Relaxed structures: ZrNiAuAl

Films of ZrNiAuAl were cut with (10-10) or (11-20) faces. Each has the bulk's composition, and bare surfaces. The in-plane lattice was held at the bulk's, and all atoms relaxed.

ZrNiAuAl (P-3m1), relaxed in r2SCAN+rVV10:
{"group": "P-3m1", "cell": {"a": 4.252, "c": 8.357}, "sites": [["Al", "1a", 0, 0, 0], ["Al", "1b", 0, 0, 0.5], ["Au", "2d", "1/3", "2/3", 0.5987], ["Ni", "2d", "1/3", "2/3", 0.9238], ["Zr", "2d", "1/3", "2/3", 0.2263]]}

The (10-10) surface of ZrNiAuAl (P-3m1), 14.7 Å film, relaxed in r2SCAN:
32
Lattice="4.262 0 0 0 8.3894 0 0 0 26.4938" pbc="T T F"
Au 0 5.162 6.492
Zr 0 1.874 6.721
Ni 0 7.681 6.813
Al 2.131 3.926 7.364
Al 2.131 0.011 7.749
Ni 0 0.667 9.02
Au 0 3.402 8.972
Zr 0 6.488 8.994
Au 2.131 4.98 10.088
Zr 2.131 1.908 10.157
Ni 2.131 7.751 10.217
Al 0 4.263 11.406
Al 0 8.38 11.438
Ni 2.131 0.639 12.633
Au 2.131 3.366 12.622
Zr 2.131 6.483 12.608
Zr 0 1.907 13.885
Au 0 5.024 13.872
Ni 0 7.751 13.861
Al 2.131 0.01 15.055
Al 2.131 4.127 15.087
Ni 0 0.639 16.277
Zr 0 6.481 16.337
Au 0 3.41 16.405
Zr 2.131 1.902 17.5
Au 2.131 4.988 17.522
Ni 2.131 7.723 17.474
Al 0 8.379 18.745
Al 0 4.463 19.13
Ni 2.131 0.708 19.681
Zr 2.131 6.515 19.773
Au 2.131 3.227 20.002

The (10-10) surface of ZrNiAuAl (P-3m1), 14.7 Å film, relaxed in PBEsol:
32
Lattice="4.2493 0 0 0 8.2999 0 0 0 26.4938" pbc="T T F"
Au 0 5.094 6.515
Zr 0 1.864 6.735
Ni 0 7.606 6.83
Al 2.125 3.887 7.39
Al 2.125 0.006 7.767
Ni 0 0.669 9.028
Au 0 3.367 8.984
Zr 0 6.411 9.007
Au 2.125 4.923 10.092
Zr 2.125 1.896 10.17
Ni 2.125 7.663 10.225
Al 0 4.219 11.413
Al 0 8.295 11.444
Ni 2.125 0.637 12.634
Au 2.125 3.333 12.622
Zr 2.125 6.405 12.608
Zr 0 1.895 13.885
Au 0 4.967 13.872
Ni 0 7.663 13.86
Al 2.125 0.005 15.05
Al 2.125 4.081 15.08
Ni 0 0.637 16.269
Zr 0 6.404 16.324
Au 0 3.377 16.402
Zr 2.125 1.889 17.486
Au 2.125 4.933 17.51
Ni 2.125 7.631 17.466
Al 0 8.294 18.726
Al 0 4.413 19.104
Ni 2.125 0.694 19.664
Zr 2.125 6.436 19.758
Au 2.125 3.206 19.979

The (10-10) surface of ZrNiAuAl (P-3m1), 14.7 Å film, relaxed in r2SCAN+rVV10:
32
Lattice="4.2527 0 0 0 8.356 0 0 0 26.4938" pbc="T T F"
Au 0 5.14 6.508
Zr 0 1.871 6.724
Ni 0 7.652 6.822
Al 2.126 3.916 7.38
Al 2.126 0.009 7.759
Ni 0 0.666 9.026
Au 0 3.387 8.981
Zr 0 6.459 9.004
Au 2.126 4.959 10.094
Zr 2.126 1.904 10.165
Ni 2.126 7.718 10.222
Al 0 4.245 11.411
Al 0 8.348 11.442
Ni 2.126 0.639 12.634
Au 2.126 3.354 12.623
Zr 2.126 6.454 12.609
Zr 0 1.902 13.885
Au 0 5.002 13.871
Ni 0 7.717 13.86
Al 2.126 0.008 15.052
Al 2.126 4.111 15.083
Ni 0 0.638 16.272
Zr 0 6.452 16.329
Au 0 3.397 16.399
Zr 2.126 1.897 17.49
Au 2.126 4.968 17.513
Ni 2.126 7.69 17.467
Al 0 8.346 18.735
Al 0 4.44 19.113
Ni 2.126 0.704 19.672
Zr 2.126 6.485 19.77
Au 2.126 3.216 19.986

The (11-20) surface of ZrNiAuAl (P-3m1), 10.6 Å film, relaxed in r2SCAN:
40
Lattice="8.3894 0 0 0 7.3821 0 0 0 21.4989" pbc="T T F"
Al 4.195 3.691 6.312
Au 3.379 1.243 6.4
Au 5.01 6.139 6.4
Zr 6.492 1.206 6.593
Al 0 3.691 6.625
Zr 1.897 6.176 6.593
Ni 0.661 1.2 6.739
Ni 7.729 6.183 6.739
Al 4.195 0 8.526
Zr 1.912 2.429 8.6
Au 5.016 2.491 8.599
Au 3.374 4.891 8.599
Zr 6.478 4.954 8.6
Al 0 0 8.704
Ni 7.729 2.476 8.678
Ni 0.66 4.906 8.678
Au 3.389 1.225 10.749
Zr 6.464 1.234 10.749
Ni 0.644 1.256 10.749
Al 0 3.691 10.749
Al 4.195 3.691 10.749
Zr 1.925 6.148 10.749
Ni 7.746 6.127 10.749
Au 5 6.157 10.749
Al 0 0 12.795
Ni 7.729 2.476 12.821
Ni 0.66 4.906 12.821
Zr 1.912 2.429 12.899
Au 5.016 2.491 12.9
Au 3.374 4.891 12.9
Zr 6.478 4.954 12.899
Al 4.195 0 12.973
Ni 0.661 1.2 14.76
Ni 7.729 6.183 14.76
Zr 6.492 1.206 14.906
Al 0 3.691 14.874
Zr 1.897 6.176 14.906
Au 3.379 1.243 15.099
Au 5.01 6.139 15.099
Al 4.195 3.691 15.187

The (11-20) surface of ZrNiAuAl (P-3m1), 10.6 Å film, relaxed in PBEsol:
40
Lattice="8.2999 0 0 0 7.3599 0 0 0 21.4989" pbc="T T F"
Al 4.15 3.68 6.313
Au 3.349 1.232 6.404
Au 4.951 6.128 6.404
Zr 6.413 1.203 6.61
Al 0 3.68 6.631
Zr 1.886 6.157 6.61
Ni 0.662 1.196 6.752
Ni 7.638 6.164 6.752
Al 4.15 0 8.538
Zr 1.901 2.424 8.605
Au 4.954 2.483 8.601
Au 3.346 4.877 8.601
Zr 6.399 4.936 8.605
Al 0 0 8.717
Ni 7.642 2.467 8.684
Ni 0.658 4.893 8.684
Au 3.355 1.221 10.749
Zr 6.387 1.233 10.749
Ni 0.644 1.255 10.749
Al 0 3.68 10.749
Al 4.15 3.68 10.749
Zr 1.913 6.127 10.749
Au 4.945 6.139 10.749
Ni 7.656 6.105 10.749
Al 0 0 12.782
Ni 7.642 2.467 12.815
Ni 0.658 4.893 12.815
Zr 1.901 2.424 12.893
Au 4.954 2.483 12.898
Au 3.346 4.877 12.898
Zr 6.399 4.936 12.893
Al 4.15 0 12.961
Ni 0.662 1.196 14.747
Ni 7.638 6.164 14.747
Zr 6.413 1.203 14.889
Al 0 3.68 14.868
Zr 1.886 6.157 14.889
Au 3.349 1.232 15.095
Au 4.951 6.128 15.095
Al 4.15 3.68 15.186

The (11-20) surface of ZrNiAuAl (P-3m1), 10.6 Å film, relaxed in r2SCAN+rVV10:
40
Lattice="8.356 0 0 0 7.3659 0 0 0 21.4989" pbc="T T F"
Al 4.178 3.683 6.309
Au 3.367 1.239 6.41
Au 4.989 6.126 6.41
Zr 6.463 1.204 6.594
Al 0 3.683 6.624
Zr 1.893 6.162 6.594
Ni 0.66 1.198 6.744
Ni 7.696 6.168 6.744
Al 4.178 0 8.532
Zr 1.907 2.425 8.606
Au 4.993 2.485 8.603
Au 3.363 4.881 8.603
Zr 6.449 4.941 8.606
Al 0 0 8.708
Ni 7.697 2.47 8.682
Ni 0.659 4.896 8.682
Au 3.377 1.221 10.749
Zr 6.436 1.234 10.749
Ni 0.643 1.252 10.749
Al 0 3.683 10.749
Al 4.178 3.683 10.749
Zr 1.92 6.132 10.749
Au 4.979 6.145 10.749
Ni 7.713 6.114 10.749
Al 0 0 12.791
Ni 7.697 2.47 12.817
Ni 0.659 4.896 12.817
Zr 1.907 2.425 12.893
Au 4.993 2.485 12.896
Au 3.363 4.881 12.896
Zr 6.449 4.941 12.893
Al 4.178 0 12.966
Ni 0.66 1.198 14.755
Ni 7.696 6.168 14.755
Zr 6.463 1.204 14.904
Al 0 3.683 14.875
Zr 1.893 6.162 14.904
Au 3.367 1.239 15.089
Au 4.989 6.126 15.089
Al 4.178 3.683 15.19
